Computed properties of ScMn2Ga5 (I4/mmm)

The starting structure is a calculated one from the Alexandria database (agm002314590).

PBEsol: plane-wave DFT (GPAW), gave the structure
r2SCAN: meta-GGA DFT (VASP), at the PBEsol geometry

Computing times, on virtual CPUs of a shared Intel Xeon server
Method | k-points | One run
PBEsol (GPAW) | 9×9×9 | 2.8 min on 8 CPUs
r2SCAN (VASP) | 9×9×9 | not given
TM (VASP) | 9×9×9 | not given
One run is the wall time to compute the 8-atom cell from scratch, at fixed geometry with those k-points, plus any analysis of its bands, orbitals and charges, which differs between methods.

The formation energy's elemental references include antiferromagnetic fcc Mn. The density of states is a broadened average over interpolated bands, and can be 20% or more from the value at the Fermi level itself. The spins were started parallel.

The crystal is tetragonal (I4/mmm). Its primitive cell in extended XYZ format, in Å:
8
Lattice="0 -3.8858 0 -3.8858 0 0 1.9429 -1.9429 -7.7859" pbc="T T T"
Sc 0 0 0
Mn -1.943 -1.943 -3.995
Mn 0 -3.886 -3.791
Ga -1.943 -1.943 0
Ga -1.943 -3.886 -5.607
Ga 0 -1.943 -2.179
Ga 0 -1.943 -5.607
Ga -1.943 -3.886 -2.179

Formation energy (eV/atom): PBEsol gives −0.353
Spin moment per atom (μB): PBEsol gives 0.54, r2SCAN gives 0.70
Volume per atom (Å³): PBEsol gives 14.70
Density of states within 0.4 eV of E_F (states/eV per atom): PBEsol gives 0.43, r2SCAN gives 0.40

It has no band gap in PBEsol, and the states at the Fermi level are mainly Mn d.